CdPb4Se5 (I-4m2)

CdPb4Se5 was modelled from MgPb4Te5 (I-4m2; itself made from MgHg4Te5 by substitution) by replacing Te by Se, then replacing Mg by Zn, then replacing Zn by Cd.

VASP relaxed the cell in PBEsol, with PBE PAW potentials (Se, Cd, Pb_d), a 450 eV cutoff, Gaussian smearing of 0.1 eV. That geometry also served for r2SCAN (VASP). A copy was also relaxed with the machine-learned potential PET-OMAD-S.

Computing times, on virtual CPUs of a shared server
Method | k-points | One run
PBEsol (VASP) | 7×7×7 | 4.5 min on 2 CPUs
r2SCAN (VASP) | 7×7×7 | 19 min on 4 CPUs
PET-OMAD-S | n/a | under 1 s on 1 CPU
One run is the wall time to compute the 10-atom cell from scratch, at fixed geometry with those k-points, plus any analysis of its bands, orbitals and charges, which differs between methods.

A machine-learned potential finds that this structure, once disturbed, distorts and gains at least 108 meV per atom. Spin-orbit coupling is left out of the properties listed below, though the crystal holds Pb. In PBEsol, the valence edge lies off the points of symmetry and was only roughly located, which at times puts the hole mass 10% or more off.

Band gap (eV): PBEsol gives 0.52, r2SCAN gives 0.77
Formation energy (eV/atom): PBEsol gives −0.316, PET-OMAD-S gives −0.326
Volume per atom (Å³): PBEsol gives 36.52, PET-OMAD-S gives 36.18
Harmonic-mean electron mass (m_e): PBEsol gives 0.563
Harmonic-mean hole mass (m_e): PBEsol gives 0.57

In PBEsol the gap is indirect; the valence edge is mainly Se p; the conduction edge is mainly Pb p.

At 0 K, PET-OMAD-S finds it unstable, with imaginary vibration at the zone centre (down to 38i cm⁻¹).

The crystal is tetragonal, I-4m2 (No. 119), with a = 4.603 Å, c = 34.479 Å. Its sites are Cd 2b (0, 0, 1/2); Se 2c (0, 1/2, 1/4), 4f (1/2, 0, 0.1449), 4f (0, 1/2, 0.0397); Pb 4e (0, 0, 0.0921), 4e (0, 0, 0.3027). Cd has 4 Se at 2.68 Å; Pb has 4 Se at 2.93 Å.